Hexagonal Mg2CrB6 from first principles

This crystal was modelled from Mg2WB6 (P6/mmm; itself made from MgB2 by substitution) by replacing W by Cr.

Structure relaxed by PBEsol in the program GPAW. Also run on that structure: r2SCAN (Quantum ESPRESSO). Relaxed separately: the machine-learned potential PET-OMat-S.

Computing times, on virtual CPUs of a shared server
Method | k-points | One run
PBEsol (GPAW) | 13×13×3 | 3.1 min on 4 CPUs
r2SCAN (Quantum ESPRESSO) | 13×13×3 | not given
PET-OMat-S | n/a | under 1 s on 1 CPU
One run is the wall time to compute the 9-atom cell from scratch, at fixed geometry with those k-points, plus any analysis of its bands, orbitals and charges, which differs between methods.

The density of states is a broadened average over interpolated bands, and can be 20% or more from the value at the Fermi level itself. In a related crystal, the density of states at E_F still moved on a denser k-mesh. The spins were started parallel, and another order may lie lower.

Property | PBEsol | PET-OMat-S | r2SCAN
Formation energy (eV/atom) | −0.206 | −0.190 | n/a
Spin moment per atom (μB) | 0.14 | n/a | 0.25
Volume per atom (Å³) | 8.78 | 8.95 | n/a
Bulk modulus (GPa) | n/a | 174 | n/a
Density of states at E_F (states/eV per atom) | 0.40 | n/a | 0.25

It has no band gap in PBEsol, and the states at the Fermi level are mainly Cr d.

At 0 K, PET-OMat-S finds no imaginary vibration in a supercell of 36 atoms.

The crystal is hexagonal (P6/mmm). Its primitive cell in extended XYZ format, in Å:
9
Lattice="3.0034 0 0 -1.5017 2.601 0 0 0 10.1165" pbc="T T T"
B 0 1.734 8.634
B 1.502 0.867 8.634
B 0 1.734 1.483
B 1.502 0.867 1.483
B 0 1.734 5.058
B 1.502 0.867 5.058
Mg 0 0 6.79
Mg 0 0 3.326
Cr 0 0 0